Relaxed structures: TaV2Ru

In TaV2Ru, every V atom was replaced by Nb or W. Each began in the structure of TaV2Ru, and the atoms and the lattice relaxed within its symmetry.

TaV2Ru (F-43m), relaxed in LDA (Quantum ESPRESSO):
{"group": "F-43m", "cell": {"a": 6.039}, "sites": [["Ru", "4d", 0.25, 0.25, 0.75], ["Ta", "4a", 0, 0, 0], ["V", "4b", 0, 0, 0.5], ["V", "4c", 0.25, 0.25, 0.25]]}

TaV2Ru (F-43m), relaxed in rMS-RPBEl (VASP):
{"group": "F-43m", "cell": {"a": 6.133}, "sites": [["Ru", "4d", 0.25, 0.25, 0.75], ["Ta", "4a", 0, 0, 0], ["V", "4b", 0, 0, 0.5], ["V", "4c", 0.25, 0.25, 0.25]]}

TaV2Ru (F-43m), relaxed in r2SCAN+rVV10 (our DFT code):
{"group": "F-43m", "cell": {"a": 6.112}, "sites": [["Ru", "4d", 0.25, 0.25, 0.75], ["Ta", "4a", 0, 0, 0], ["V", "4b", 0, 0, 0.5], ["V", "4c", 0.25, 0.25, 0.25]]}

TaNb2Ru (F-43m), relaxed in PBEsol (our DFT code):
{"group": "F-43m", "cell": {"a": 6.385}, "sites": [["Nb", "4b", 0, 0, 0.5], ["Nb", "4c", 0.25, 0.25, 0.25], ["Ru", "4d", 0.25, 0.25, 0.75], ["Ta", "4a", 0, 0, 0]]}

TaNb2Ru (F-43m), relaxed in LDA (Quantum ESPRESSO):
{"group": "F-43m", "cell": {"a": 6.338}, "sites": [["Nb", "4b", 0, 0, 0.5], ["Nb", "4c", 0.25, 0.25, 0.25], ["Ru", "4d", 0.25, 0.25, 0.75], ["Ta", "4a", 0, 0, 0]]}

TaNb2Ru (F-43m), relaxed in rMS-RPBEl (VASP):
{"group": "F-43m", "cell": {"a": 6.417}, "sites": [["Nb", "4b", 0, 0, 0.5], ["Nb", "4c", 0.25, 0.25, 0.25], ["Ru", "4d", 0.25, 0.25, 0.75], ["Ta", "4a", 0, 0, 0]]}

TaNb2Ru (F-43m), relaxed in r2SCAN+rVV10 (our DFT code):
{"group": "F-43m", "cell": {"a": 6.411}, "sites": [["Nb", "4b", 0, 0, 0.5], ["Nb", "4c", 0.25, 0.25, 0.25], ["Ru", "4d", 0.25, 0.25, 0.75], ["Ta", "4a", 0, 0, 0]]}

TaW2Ru (F-43m), relaxed in r2SCAN (our DFT code):
{"group": "F-43m", "cell": {"a": 6.322}, "sites": [["Ru", "4d", 0.25, 0.25, 0.75], ["Ta", "4a", 0, 0, 0], ["W", "4b", 0, 0, 0.5], ["W", "4c", 0.25, 0.25, 0.25]]}

TaW2Ru (F-43m), relaxed in rMS-RPBEl (VASP):
{"group": "F-43m", "cell": {"a": 6.311}, "sites": [["Ru", "4d", 0.25, 0.25, 0.75], ["Ta", "4a", 0, 0, 0], ["W", "4b", 0, 0, 0.5], ["W", "4c", 0.25, 0.25, 0.25]]}

TaW2Ru (F-43m), relaxed in r2SCAN+rVV10 (our DFT code):
{"group": "F-43m", "cell": {"a": 6.305}, "sites": [["Ru", "4d", 0.25, 0.25, 0.75], ["Ta", "4a", 0, 0, 0], ["W", "4b", 0, 0, 0.5], ["W", "4c", 0.25, 0.25, 0.25]]}

TaNb2Ru (F-43m), held on the lattice of TaV2Ru, relaxed in r2SCAN (our DFT code):
{"group": "F-43m", "cell": {"a": 6.128}, "sites": [["Nb", "4b", 0, 0, 0.5], ["Nb", "4c", 0.25, 0.25, 0.25], ["Ru", "4d", 0.25, 0.25, 0.75], ["Ta", "4a", 0, 0, 0]]}

TaNb2Ru (F-43m), held on the lattice of TaV2Ru, relaxed in PBEsol (our DFT code):
{"group": "F-43m", "cell": {"a": 6.091}, "sites": [["Nb", "4b", 0, 0, 0.5], ["Nb", "4c", 0.25, 0.25, 0.25], ["Ru", "4d", 0.25, 0.25, 0.75], ["Ta", "4a", 0, 0, 0]]}

TaNb2Ru (F-43m), held on the lattice of TaV2Ru, relaxed in LDA (Quantum ESPRESSO):
{"group": "F-43m", "cell": {"a": 6.04}, "sites": [["Nb", "4b", 0, 0, 0.5], ["Nb", "4c", 0.25, 0.25, 0.25], ["Ru", "4d", 0.25, 0.25, 0.75], ["Ta", "4a", 0, 0, 0]]}

TaNb2Ru (F-43m), held on the lattice of TaV2Ru, relaxed in rMS-RPBEl (VASP):
{"group": "F-43m", "cell": {"a": 6.133}, "sites": [["Nb", "4b", 0, 0, 0.5], ["Nb", "4c", 0.25, 0.25, 0.25], ["Ru", "4d", 0.25, 0.25, 0.75], ["Ta", "4a", 0, 0, 0]]}

TaNb2Ru (F-43m), held on the lattice of TaV2Ru, relaxed in r2SCAN+rVV10 (our DFT code):
{"group": "F-43m", "cell": {"a": 6.112}, "sites": [["Nb", "4b", 0, 0, 0.5], ["Nb", "4c", 0.25, 0.25, 0.25], ["Ru", "4d", 0.25, 0.25, 0.75], ["Ta", "4a", 0, 0, 0]]}
